Monoclinic Pb3HfZrTiO9 from first principles

Pb3HfZrTiO9 was modelled from Pb3Zr2TiO9 (Cm; itself made from PbZrO3 by substitution) by replacing 50% of the Zr by Hf in an ordered pattern.

Structure relaxed by PBE in the program VASP. Also run on that structure: the hybrid r2SCANh (VASP). Relaxed separately: the machine-learned potential SevenNet-0.

Computing times, on virtual CPUs of a shared server
Method | k-points | One run
PBE (VASP) | 5×5×3 | not given
r2SCAN (GPAW) | 5×5×3 | 24 min on 8 CPUs
r2SCANh (VASP) | 3×3×2 | not given
SevenNet-0 | n/a | under 1 s on 1 CPU
One run is the wall time to compute the 15-atom cell from scratch, at fixed geometry with those k-points, plus any analysis of its bands, orbitals and charges, which differs between methods.

The r2SCANh k-mesh misses a band edge, which was reached by a step of 0.25 eV along the PBE bands. Spin-orbit coupling is left out of the properties listed below, though the crystal holds Pb. A review of the runs doubts the band gap, formation energy, volume per atom and harmonic-mean hole mass from PBE (CP2K), as this method may have relaxed the cell to another structure than the given one.

data_Pb3HfZrTiO9
_symmetry_space_group_name_H-M 'Cm'
_symmetry_Int_Tables_number 8
_cell_length_a 10.239
_cell_length_b 5.803
_cell_length_c 7.137
_cell_angle_alpha 90
_cell_angle_beta 90.34
_cell_angle_gamma 90
loop_
_atom_site_label
_atom_site_fract_x
_atom_site_fract_y
_atom_site_fract_z
O1 0.0561 0.2575 0.3447
O2 0.8126 0 0.372
O3 0.3949 0.2511 0.692
O4 0.1528 0 0.6943
O5 0.2313 0.2376 0.011
O6 0.4754 0 0.0161
Ti1 0.3371 0 0.8406
Hf1 0.998 0 0.5158
Zr1 0.6669 0 0.1804
Pb1 0.6952 0 0.6852
Pb2 0.0327 0 0.9942
Pb3 0.3577 0 0.32

At 0 K, SevenNet-0 finds a vibration that is very soft or unstable.

Method | Band gap (eV) | Formation energy (eV/atom) | Volume per atom (Å³) | Harmonic-mean hole mass (m_e)
PBE | 2.79 | −2.465 | 14.14 | 0.76
r2SCANh | 3.94 | n/a | n/a | n/a
SevenNet-0 | n/a | −2.466 | 14.22 | n/a

In PBE the gap is indirect; the valence edge is mainly O p and Pb s; the conduction edge is mainly Ti d. Local-orbital PBE in the program CP2K disagrees on the harmonic-mean hole mass, giving 0.56 m_e.